Relaxed structures: CsNbCl6

In CsNbCl6, every Cl atom was replaced by F, Br or I. Each began in the structure of CsNbCl6, and the atoms and the lattice relaxed within its symmetry.

CsNbCl6 (R-3m), relaxed in WC (ABINIT):
{"group": "R-3m", "cell": {"a": 6.957, "c": 19.104}, "sites": [["Cl", "18h", 0.0138, 0.5069, 0.0955], ["Cs", "3a", 0, 0, 0], ["Nb", "3b", 0, 0, 0.5]]}

CsNbCl6 (R-3m), relaxed in SCAN+rVV10 (VASP):
{"group": "R-3m", "cell": {"a": 6.786, "c": 18.459}, "sites": [["Cl", "18h", 0.0054, 0.5027, 0.0931], ["Cs", "3a", 0, 0, 0], ["Nb", "3b", 0, 0, 0.5]]}

CsNbCl6 (R-3m), relaxed in r2SCAN+D3(BJ) (our DFT code):
{"group": "R-3m", "cell": {"a": 6.832, "c": 18.597}, "sites": [["Cl", "18h", 0.007, 0.5035, 0.0935], ["Cs", "3a", 0, 0, 0], ["Nb", "3b", 0, 0, 0.5]]}

CsNbF6 (R-3m), unstable to distortion according to a learned potential, relaxed in r2SCAN (our DFT code):
{"group": "R-3m", "cell": {"a": 5.758, "c": 15.993}, "sites": [["Cs", "3a", 0, 0, 0], ["F", "18h", 0.0225, 0.5112, 0.0975], ["Nb", "3b", 0, 0, 0.5]]}

CsNbF6 (R-3m), unstable to distortion according to a learned potential, relaxed in PBEsol (our DFT code):
{"group": "R-3m", "cell": {"a": 5.793, "c": 16.191}, "sites": [["Cs", "3a", 0, 0, 0], ["F", "18h", 0.0249, 0.5125, 0.0982], ["Nb", "3b", 0, 0, 0.5]]}

CsNbF6 (R-3m), unstable to distortion according to a learned potential, relaxed in SCAN+rVV10 (VASP):
{"group": "R-3m", "cell": {"a": 5.63, "c": 15.553}, "sites": [["Cs", "3a", 0, 0, 0], ["F", "18h", 0.0151, 0.5075, 0.0958], ["Nb", "3b", 0, 0, 0.5]]}

CsNbF6 (R-3m), unstable to distortion according to a learned potential, relaxed in HSE06 (VASP):
{"group": "R-3m", "cell": {"a": 5.862, "c": 16.427}, "sites": [["Cs", "3a", 0, 0, 0], ["F", "18h", 0.0298, 0.5149, 0.0994], ["Nb", "3b", 0, 0, 0.5]]}

CsNbBr6 (R-3m), unstable to distortion according to a learned potential, relaxed in PBEsol (our DFT code):
{"group": "R-3m", "cell": {"a": 7.216, "c": 19.608}, "sites": [["Br", "18h", 0.0045, 0.5022, 0.0928], ["Cs", "3a", 0, 0, 0], ["Nb", "3b", 0, 0, 0.5]]}

CsNbBr6 (R-3m), unstable to distortion according to a learned potential, relaxed in SCAN+rVV10 (VASP):
{"group": "R-3m", "cell": {"a": 7.205, "c": 19.557}, "sites": [["Br", "18h", 0.003, 0.5015, 0.0924], ["Cs", "3a", 0, 0, 0], ["Nb", "3b", 0, 0, 0.5]]}

CsNbBr6 (R-3m), unstable to distortion according to a learned potential, relaxed in HSE06 (VASP):
{"group": "R-3m", "cell": {"a": 7.45, "c": 20.308}, "sites": [["Br", "18h", 0.0149, 0.5074, 0.0953], ["Cs", "3a", 0, 0, 0], ["Nb", "3b", 0, 0, 0.5]]}

CsNbI6 (R-3m), unstable to distortion according to a learned potential, relaxed in PBEsol (our DFT code):
{"group": "R-3m", "cell": {"a": 7.79, "c": 21.082}, "sites": [["Cs", "3a", 0, 0, 0], ["I", "18h", 0.0008, 0.5004, 0.0916], ["Nb", "3b", 0, 0, 0.5]]}

CsNbI6 (R-3m), unstable to distortion according to a learned potential, relaxed in WC (ABINIT):
{"group": "R-3m", "cell": {"a": 7.816, "c": 21.134}, "sites": [["Cs", "3a", 0, 0, 0], ["I", "18h", 0.0011, 0.5006, 0.0916], ["Nb", "3b", 0, 0, 0.5]]}

CsNbI6 (R-3m), unstable to distortion according to a learned potential, relaxed in SCAN+rVV10 (VASP):
{"group": "R-3m", "cell": {"a": 7.863, "c": 21.294}, "sites": [["Cs", "3a", 0, 0, 0], ["I", "18h", 0.002, 0.501, 0.092], ["Nb", "3b", 0, 0, 0.5]]}

CsNbI6 (R-3m), unstable to distortion according to a learned potential, relaxed in r2SCAN+D3(BJ) (our DFT code):
{"group": "R-3m", "cell": {"a": 7.881, "c": 21.369}, "sites": [["Cs", "3a", 0, 0, 0], ["I", "18h", 0.0026, 0.5013, 0.0922], ["Nb", "3b", 0, 0, 0.5]]}

CsNbI6 (R-3m), unstable to distortion according to a learned potential, relaxed in HSE06 (VASP):
{"group": "R-3m", "cell": {"a": 8.058, "c": 21.922}, "sites": [["Cs", "3a", 0, 0, 0], ["I", "18h", 0.0115, 0.5058, 0.0944], ["Nb", "3b", 0, 0, 0.5]]}

CsNbBr6 (R-3m), held on the lattice of CsNbCl6, relaxed in r2SCAN (our DFT code):
{"group": "R-3m", "cell": {"a": 6.925, "c": 18.866}, "sites": [["Br", "18h", 0.0072, 0.5036, 0.9098], ["Cs", "3a", 0, 0, 0], ["Nb", "3b", 0, 0, 0.5]]}

CsNbBr6 (R-3m), held on the lattice of CsNbCl6, relaxed in PBEsol (our DFT code):
{"group": "R-3m", "cell": {"a": 6.847, "c": 18.675}, "sites": [["Br", "18h", 0.0095, 0.5047, 0.9104], ["Cs", "3a", 0, 0, 0], ["Nb", "3b", 0, 0, 0.5]]}

CsNbBr6 (R-3m), held on the lattice of CsNbCl6, relaxed in SCAN+rVV10 (VASP):
{"group": "R-3m", "cell": {"a": 6.786, "c": 18.441}, "sites": [["Br", "18h", 0.0118, 0.5059, 0.9109], ["Cs", "3a", 0, 0, 0], ["Nb", "3b", 0, 0, 0.5]]}

CsNbBr6 (R-3m), held on the lattice of CsNbCl6, relaxed in HSE06 (VASP):
{"group": "R-3m", "cell": {"a": 7.032, "c": 19.226}, "sites": [["Br", "18h", 0.0013, 0.5006, 0.9082], ["Cs", "3a", 0, 0, 0], ["Nb", "3b", 0, 0, 0.5]]}
